Relaxed structures: Co3Cu4

The amount of Au in Co3Cu4 was varied, by putting it in place of one Cu atom (site 3 of 4) in cells of 28 and 7 atoms. In each cell the atoms and the lattice relaxed.

Au substituting for Cu (site 3 of 4) in Co3Cu4 (R3m), 6.25% Au, spin-polarized, relaxed in PBEsol:
{"group": "R3m", "cell": {"a": 4.99, "c": 43.48}, "sites": [["Au", "3a", 0, 0, 0.1432], ["Co", "3a", 0, 0, 0.2844], ["Co", "3a", 0, 0, 0.5741], ["Co", "3a", 0, 0, 0.7128], ["Co", "9b", 0.0011, 0.5005, 0.574], ["Co", "9b", 0.1668, 0.3336, 0.6179], ["Co", "9b", 0.1672, 0.3344, 0.0463], ["Cu", "3a", 0, 0, 0.4275], ["Cu", "3a", 0, 0, 0.8588], ["Cu", "3a", 0, 0, 0.9992], ["Cu", "9b", 0, 0.5, 0.1431], ["Cu", "9b", 0.0001, 0.5, 0.999], ["Cu", "9b", 0.0035, 0.5017, 0.4264], ["Cu", "9b", 0.1685, 0.3369, 0.1933]]}

Au substituting for Cu (site 3 of 4) in Co3Cu4 (R3m), 25% Au, spin-polarized, relaxed in PBEsol:
7
Lattice="1.2909 2.2359 0 -1.2909 2.2359 0 0 -1.4906 14.5959" pbc="T T T"
Co 0 2.981 1.942
Cu 0 1.491 3.934
Au 0 0 6.265
Cu 0 2.981 8.598
Co 0 1.491 10.624
Co 0 0 12.488
Cu 0 2.981 14.531
